Relaxed structures: La2AsPO8

A uniaxial stress strained La2AsPO8 along [100]. Positive strain is tensile. The atoms and the rest of the lattice relaxed, so that the only stress is the imposed one.

La2AsPO8 (I-4), relaxed in HSE06 (VASP):
{"group": "I-4", "cell": {"a": 5.094, "c": 11.861}, "sites": [["As", "2b", 0, 0, 0.5], ["La", "2a", 0, 0, 0], ["La", "2d", 0, 0.5, 0.75], ["O", "8g", 0.1154, 0.7261, 0.1784], ["O", "8g", 0.1209, 0.254, 0.5756], ["P", "2c", 0, 0.5, 0.25]]}

La2AsPO8 (I-4), relaxed in PBEsol (Quantum ESPRESSO):
{"group": "I-4", "cell": {"a": 5.095, "c": 11.809}, "sites": [["As", "2b", 0, 0, 0.5], ["La", "2a", 0, 0, 0], ["La", "2d", 0, 0.5, 0.75], ["O", "8g", 0.1189, 0.7271, 0.1773], ["O", "8g", 0.1251, 0.2566, 0.5772], ["P", "2c", 0, 0.5, 0.25]]}

La2AsPO8 (I-4), relaxed in r2SCAN (VASP):
{"group": "I-4", "cell": {"a": 5.101, "c": 11.863}, "sites": [["As", "2b", 0, 0, 0.5], ["La", "2a", 0, 0, 0], ["La", "2d", 0, 0.5, 0.75], ["O", "8g", 0.1149, 0.7264, 0.1781], ["O", "8g", 0.1207, 0.2541, 0.576], ["P", "2c", 0, 0.5, 0.25]]}

La2AsPO8 (I-4), -1% uniaxial strain along [100], relaxed in HSE06 (VASP):
{"group": "C2", "cell": {"a": 7.161, "b": 11.892, "c": 5.043, "beta": 134.34}, "sites": [["As", "2b", 0, 0.5001, 0.5], ["La", "2a", 0, 0.25, 0], ["La", "2b", 0, 0.9995, 0.5], ["O", "4c", 0.116, 0.8221, 0.888], ["O", "4c", 0.1219, 0.4239, 0.3668], ["O", "4c", 0.225, 0.6792, 0.3401], ["O", "4c", 0.2466, 0.0749, 0.1266], ["P", "2a", 0, 0.7503, 0]]}

La2AsPO8 (I-4), -1% uniaxial strain along [100], relaxed in PBEsol (Quantum ESPRESSO):
{"group": "C2", "cell": {"a": 7.163, "b": 11.837, "c": 5.044, "beta": 134.32}, "sites": [["As", "2a", 0, 0.5001, 0], ["La", "2a", 0, 0.9997, 0], ["La", "2b", 0, 0.2499, 0.5], ["O", "4c", 0.1194, 0.8232, 0.3904], ["O", "4c", 0.1261, 0.4222, 0.8684], ["O", "4c", 0.2259, 0.678, 0.8444], ["O", "4c", 0.2439, 0.0765, 0.6199], ["P", "2b", 0, 0.7503, 0.5]]}

La2AsPO8 (I-4), -1% uniaxial strain along [100], relaxed in r2SCAN (VASP):
{"group": "C2", "cell": {"a": 7.169, "b": 11.892, "c": 5.05, "beta": 134.31}, "sites": [["As", "2a", 0, 0.5, 0], ["La", "2a", 0, 0.9996, 0], ["La", "2b", 0, 0.2499, 0.5], ["O", "4c", 0.1156, 0.8225, 0.3873], ["O", "4c", 0.1218, 0.4233, 0.8666], ["O", "4c", 0.2252, 0.6789, 0.8396], ["O", "4c", 0.2465, 0.0753, 0.6269], ["P", "2b", 0, 0.7504, 0.5]]}

La2AsPO8 (I-4), +1% uniaxial strain along [100], relaxed in HSE06 (VASP):
{"group": "C2", "cell": {"a": 7.195, "b": 11.834, "c": 5.066, "beta": 134.35}, "sites": [["As", "2a", 0, 0.4999, 0], ["La", "2a", 0, 0.0005, 0], ["La", "2b", 0, 0.75, 0.5], ["O", "4c", 0.1156, 0.1778, 0.3883], ["O", "4c", 0.1215, 0.5762, 0.8669], ["O", "4c", 0.2244, 0.3211, 0.8392], ["O", "4c", 0.247, 0.925, 0.6273], ["P", "2b", 0, 0.2497, 0.5]]}

La2AsPO8 (I-4), +1% uniaxial strain along [100], relaxed in PBEsol (Quantum ESPRESSO):
{"group": "C2", "cell": {"a": 7.193, "b": 11.783, "c": 5.066, "beta": 134.32}, "sites": [["As", "2a", 0, 0.4998, 0], ["La", "2a", 0, 0.0003, 0], ["La", "2b", 0, 0.75, 0.5], ["O", "4c", 0.1192, 0.1766, 0.3908], ["O", "4c", 0.1259, 0.5778, 0.8687], ["O", "4c", 0.2253, 0.3222, 0.8437], ["O", "4c", 0.2443, 0.9234, 0.6204], ["P", "2b", 0, 0.2497, 0.5]]}

La2AsPO8 (I-4), +1% uniaxial strain along [100], relaxed in r2SCAN (VASP):
{"group": "C2", "cell": {"a": 7.199, "b": 11.838, "c": 5.071, "beta": 134.31}, "sites": [["As", "2a", 0, 0.4999, 0], ["La", "2a", 0, 0.0003, 0], ["La", "2b", 0, 0.7501, 0.5], ["O", "4c", 0.1153, 0.1774, 0.3877], ["O", "4c", 0.1216, 0.5767, 0.8668], ["O", "4c", 0.2245, 0.3214, 0.8388], ["O", "4c", 0.2469, 0.9246, 0.6275], ["P", "2b", 0, 0.2496, 0.5]]}

La2AsPO8 (I-4), +2% uniaxial strain along [100], relaxed in HSE06 (VASP):
{"group": "C2", "cell": {"a": 7.186, "b": 11.808, "c": 5.039, "beta": 133.7}, "sites": [["As", "2a", 0, 0.4998, 0], ["La", "2a", 0, 0.0009, 0], ["La", "2b", 0, 0.75, 0.5], ["O", "4c", 0.1156, 0.1771, 0.3871], ["O", "4c", 0.1221, 0.5767, 0.8667], ["O", "4c", 0.2227, 0.3206, 0.8368], ["O", "4c", 0.248, 0.9255, 0.6296], ["P", "2b", 0, 0.2494, 0.5]]}

La2AsPO8 (I-4), +2% uniaxial strain along [100], relaxed in PBEsol (Quantum ESPRESSO):
{"group": "C2", "cell": {"a": 7.181, "b": 11.759, "c": 5.037, "beta": 133.64}, "sites": [["As", "2a", 0, 0.4996, 0], ["La", "2a", 0, 0.0007, 0], ["La", "2b", 0, 0.7501, 0.5], ["O", "4c", 0.1193, 0.176, 0.3896], ["O", "4c", 0.1266, 0.5783, 0.8686], ["O", "4c", 0.2235, 0.3218, 0.8413], ["O", "4c", 0.2451, 0.924, 0.6225], ["P", "2b", 0, 0.2495, 0.5]]}

La2AsPO8 (I-4), +2% uniaxial strain along [100], relaxed in r2SCAN (VASP):
{"group": "C2", "cell": {"a": 7.185, "b": 11.816, "c": 5.042, "beta": 133.61}, "sites": [["As", "2a", 0, 0.4999, 0], ["La", "2a", 0, 0.0006, 0], ["La", "2b", 0, 0.7501, 0.5], ["O", "4c", 0.1155, 0.1767, 0.3865], ["O", "4c", 0.1223, 0.5773, 0.8666], ["O", "4c", 0.2228, 0.3208, 0.8362], ["O", "4c", 0.2478, 0.9252, 0.6299], ["P", "2b", 0, 0.2493, 0.5]]}

La2AsPO8 (I-4), +2% uniaxial strain along [100], other dimensions held, relaxed in HSE06 (VASP):
{"group": "C2", "cell": {"a": 7.276, "b": 11.861, "c": 5.094, "beta": 134.43}, "sites": [["As", "2a", 0, 0.5002, 0], ["La", "2a", 0, 0.9988, 0], ["La", "2b", 0, 0.25, 0.5], ["O", "4c", 0.114, 0.822, 0.8405], ["O", "4c", 0.1201, 0.4243, 0.374], ["O", "4c", 0.2235, 0.6792, 0.6086], ["O", "4c", 0.2476, 0.0748, 0.8673], ["P", "2b", 0, 0.7503, 0.5]]}

La2AsPO8 (I-4), +2% uniaxial strain along [100], other dimensions held, relaxed in PBEsol (Quantum ESPRESSO):
{"group": "C2", "cell": {"a": 7.278, "b": 11.808, "c": 5.095, "beta": 134.43}, "sites": [["As", "2a", 0, 0.5003, 0], ["La", "2a", 0, 0.999, 0], ["La", "2b", 0, 0.25, 0.5], ["O", "4c", 0.1175, 0.823, 0.8451], ["O", "4c", 0.1244, 0.4229, 0.3811], ["O", "4c", 0.2245, 0.678, 0.6061], ["O", "4c", 0.2447, 0.0764, 0.8686], ["P", "2b", 0, 0.7502, 0.5]]}

La2AsPO8 (I-4), +2% uniaxial strain along [100], other dimensions held, relaxed in r2SCAN (VASP):
{"group": "C2", "cell": {"a": 7.286, "b": 11.864, "c": 5.101, "beta": 134.43}, "sites": [["As", "2a", 0, 0.5002, 0], ["La", "2a", 0, 0.9989, 0], ["La", "2b", 0, 0.25, 0.5], ["O", "4c", 0.1136, 0.8223, 0.8403], ["O", "4c", 0.12, 0.4239, 0.3741], ["O", "4c", 0.2237, 0.6788, 0.6093], ["O", "4c", 0.2474, 0.0752, 0.8669], ["P", "2b", 0, 0.7503, 0.5]]}
